Relaxed structures: YB6

Hydrostatic pressure was applied to YB6. The atoms and the lattice relaxed at each pressure.

YB6 (Pm-3m), at 2.5 GPa, relaxed in PBEsol (our DFT code):
{"group": "Pm-3m", "cell": {"a": 4.057}, "sites": [["B", "6f", 0.1986, 0.5, 0.5], ["Y", "1a", 0, 0, 0]]}

YB6 (Pm-3m), at 2.5 GPa, relaxed in AM05 (VASP):
{"group": "Pm-3m", "cell": {"a": 4.059}, "sites": [["B", "6f", 0.1986, 0.5, 0.5], ["Y", "1a", 0, 0, 0]]}

YB6 (Pm-3m), at 2.5 GPa, relaxed in r2SCAN (our DFT code):
{"group": "Pm-3m", "cell": {"a": 4.071}, "sites": [["B", "6f", 0.1987, 0.5, 0.5], ["Y", "1a", 0, 0, 0]]}

YB6 (Pm-3m), at 5 GPa, relaxed in PBEsol (our DFT code):
{"group": "Pm-3m", "cell": {"a": 4.039}, "sites": [["B", "6f", 0.1985, 0.5, 0.5], ["Y", "1a", 0, 0, 0]]}

YB6 (Pm-3m), at 5 GPa, relaxed in AM05 (VASP):
{"group": "Pm-3m", "cell": {"a": 4.041}, "sites": [["B", "6f", 0.1984, 0.5, 0.5], ["Y", "1a", 0, 0, 0]]}

YB6 (Pm-3m), at 5 GPa, relaxed in r2SCAN (our DFT code):
{"group": "Pm-3m", "cell": {"a": 4.053}, "sites": [["B", "6f", 0.1986, 0.5, 0.5], ["Y", "1a", 0, 0, 0]]}

YB6 (Pm-3m), at 7.5 GPa, relaxed in PBEsol (our DFT code):
{"group": "Pm-3m", "cell": {"a": 4.022}, "sites": [["B", "6f", 0.1983, 0.5, 0.5], ["Y", "1a", 0, 0, 0]]}

YB6 (Pm-3m), at 7.5 GPa, relaxed in AM05 (VASP):
{"group": "Pm-3m", "cell": {"a": 4.024}, "sites": [["B", "6f", 0.1983, 0.5, 0.5], ["Y", "1a", 0, 0, 0]]}

YB6 (Pm-3m), at 7.5 GPa, relaxed in r2SCAN (our DFT code):
{"group": "Pm-3m", "cell": {"a": 4.036}, "sites": [["B", "6f", 0.1984, 0.5, 0.5], ["Y", "1a", 0, 0, 0]]}

YB6 (Pm-3m), at 10 GPa, relaxed in PBEsol (our DFT code):
{"group": "Pm-3m", "cell": {"a": 4.006}, "sites": [["B", "6f", 0.1982, 0.5, 0.5], ["Y", "1a", 0, 0, 0]]}

YB6 (Pm-3m), at 10 GPa, relaxed in AM05 (VASP):
{"group": "Pm-3m", "cell": {"a": 4.008}, "sites": [["B", "6f", 0.1981, 0.5, 0.5], ["Y", "1a", 0, 0, 0]]}

YB6 (Pm-3m), at 10 GPa, relaxed in r2SCAN (our DFT code):
{"group": "Pm-3m", "cell": {"a": 4.02}, "sites": [["B", "6f", 0.1983, 0.5, 0.5], ["Y", "1a", 0, 0, 0]]}
